Relaxed structures: BaZrO3

A uniaxial stress strained BaZrO3 along [111]. Positive strain is tensile. The atoms and the rest of the lattice relaxed, so that the only stress is the imposed one.

BaZrO3 (Pm-3m), relaxed in LDA (VASP):
{"group": "Pm-3m", "cell": {"a": 4.161}, "sites": [["Ba", "1b", 0.5, 0.5, 0.5], ["O", "3d", 0, 0, 0.5], ["Zr", "1a", 0, 0, 0]]}

BaZrO3 (Pm-3m), +0.8% uniaxial strain along [111], relaxed in LDA (VASP):
{"group": "R-3m", "cell": {"a": 5.871, "c": 7.264}, "sites": [["Ba", "3b", 0, 0, 0.5], ["O", "9d", 0, 0.5, 0.5], ["Zr", "3a", 0, 0, 0]]}

BaZrO3 (Pm-3m), +1.6% uniaxial strain along [111], relaxed in LDA (VASP):
{"group": "R-3m", "cell": {"a": 5.858, "c": 7.322}, "sites": [["Ba", "3b", 0, 0, 0.5], ["O", "9d", 0, 0.5, 0.5], ["Zr", "3a", 0, 0, 0]]}

BaZrO3 (Pm-3m), +2.4% uniaxial strain along [111], relaxed in LDA (VASP):
{"group": "R-3m", "cell": {"a": 5.845, "c": 7.38}, "sites": [["Ba", "3b", 0, 0, 0.5], ["O", "9d", 0, 0.5, 0.5], ["Zr", "3a", 0, 0, 0]]}

BaZrO3 (Pm-3m), +2.4% uniaxial strain along [111], other dimensions held, relaxed in LDA (VASP):
{"group": "R-3m", "cell": {"a": 5.884, "c": 7.38}, "sites": [["Ba", "3b", 0, 0, 0.5], ["O", "9d", 0, 0.5, 0.5], ["Zr", "3a", 0, 0, 0]]}
